Relaxed structures: NbPd2

In NbPd2, one Nb atom in 9 was replaced by In or Bi. All runs used one cell of 27 atoms, in which the atoms and the lattice relaxed.

NbPd2 (Immm), relaxed in HSEsol:
{"group": "Immm", "cell": {"a": 2.806, "b": 3.87, "c": 8.324}, "sites": [["Nb", "2a", 0, 0, 0], ["Pd", "4i", 0, 0, 0.3339]]}

In substituting for Nb in NbPd2 (Immm), 1 in 9, relaxed in r2SCAN:
{"group": "Immm", "cell": {"a": 8.455, "b": 8.609, "c": 11.65}, "sites": [["In", "2a", 0, 0, 0], ["Nb", "4g", 0, 0.3376, 0], ["Nb", "4i", 0, 0, 0.3328], ["Nb", "8l", 0, 0.332, 0.3336], ["Pd", "4e", 0.161, 0.5, 0.5], ["Pd", "8m", 0.1652, 0.5, 0.1666], ["Pd", "8n", 0.1657, 0.1657, 0.5], ["Pd", "16o", 0.1675, 0.1699, 0.1674]]}

In substituting for Nb in NbPd2 (Immm), 1 in 9, relaxed in PBEsol:
{"group": "Immm", "cell": {"a": 8.387, "b": 8.521, "c": 11.619}, "sites": [["In", "2a", 0, 0, 0], ["Nb", "4g", 0, 0.3364, 0], ["Nb", "4i", 0, 0, 0.3331], ["Nb", "8l", 0, 0.3324, 0.3334], ["Pd", "4e", 0.1609, 0.5, 0.5], ["Pd", "8m", 0.1652, 0.5, 0.1659], ["Pd", "8n", 0.1657, 0.1663, 0.5], ["Pd", "16o", 0.1676, 0.1696, 0.1676]]}

Bi substituting for Nb in NbPd2 (Immm), 1 in 9, relaxed in r2SCAN:
{"group": "Immm", "cell": {"a": 8.453, "b": 8.561, "c": 11.835}, "sites": [["Bi", "2a", 0, 0, 0], ["Nb", "4g", 0, 0.3444, 0], ["Nb", "4i", 0, 0, 0.3341], ["Nb", "8l", 0, 0.3317, 0.3335], ["Pd", "4e", 0.1593, 0.5, 0.5], ["Pd", "8m", 0.1653, 0.5, 0.1676], ["Pd", "8n", 0.1665, 0.1655, 0.5], ["Pd", "16o", 0.1692, 0.1709, 0.1691]]}

Bi substituting for Nb in NbPd2 (Immm), 1 in 9, relaxed in PBEsol:
{"group": "Immm", "cell": {"a": 8.388, "b": 8.479, "c": 11.787}, "sites": [["Bi", "2a", 0, 0, 0], ["Nb", "4g", 0, 0.3422, 0], ["Nb", "4i", 0, 0, 0.3342], ["Nb", "8l", 0, 0.3322, 0.3333], ["Pd", "4e", 0.1594, 0.5, 0.5], ["Pd", "8m", 0.1652, 0.5, 0.1668], ["Pd", "8n", 0.1665, 0.1661, 0.5], ["Pd", "16o", 0.1693, 0.1704, 0.1694]]}

Bi substituting for Nb in NbPd2 (Immm), 1 in 9, relaxed in HSE06:
{"group": "Immm", "cell": {"a": 8.438, "b": 8.595, "c": 11.701}, "sites": [["Bi", "2a", 0, 0, 0], ["Nb", "4g", 0, 0.3472, 0], ["Nb", "4i", 0, 0, 0.3332], ["Nb", "8l", 0, 0.3303, 0.3337], ["Pd", "4e", 0.1587, 0.5, 0.5], ["Pd", "8m", 0.1647, 0.5, 0.1692], ["Pd", "8n", 0.1656, 0.1642, 0.5], ["Pd", "16o", 0.1684, 0.1717, 0.168]]}

Bi substituting for Nb in NbPd2 (Immm), 1 in 9, relaxed in HSEsol:
{"group": "Immm", "cell": {"a": 8.362, "b": 8.498, "c": 11.64}, "sites": [["Bi", "2a", 0, 0, 0], ["Nb", "4g", 0, 0.3464, 0], ["Nb", "4i", 0, 0, 0.3333], ["Nb", "8l", 0, 0.3306, 0.3336], ["Pd", "4e", 0.1592, 0.5, 0.5], ["Pd", "8m", 0.1651, 0.5, 0.1689], ["Pd", "8n", 0.166, 0.1645, 0.5], ["Pd", "16o", 0.1687, 0.1714, 0.168]]}
